Relaxed structures: Co2CuAl2

In Co2CuAl2, every Cu atom was replaced by Ag or Pt. Each began in the structure of Co2CuAl2, and the atoms and the lattice relaxed within its symmetry.

Co2CuAl2 (I4/mmm), spin-polarized, relaxed in PBE (VASP) (doubtful):
{"group": "I4/mmm", "cell": {"a": 2.856, "c": 15.044}, "sites": [["Al", "4e", 0, 0, 0.3909], ["Co", "4e", 0, 0, 0.2029], ["Cu", "2a", 0, 0, 0]]}

Co2PtAl2 (I4/mmm), held on the lattice of Co2CuAl2, spin-polarized, relaxed in PBE (VASP) (doubtful):
{"group": "I4/mmm", "cell": {"a": 2.856, "c": 15.041}, "sites": [["Al", "4e", 0, 0, 0.3862], ["Co", "4e", 0, 0, 0.2031], ["Pt", "2a", 0, 0, 0]]}
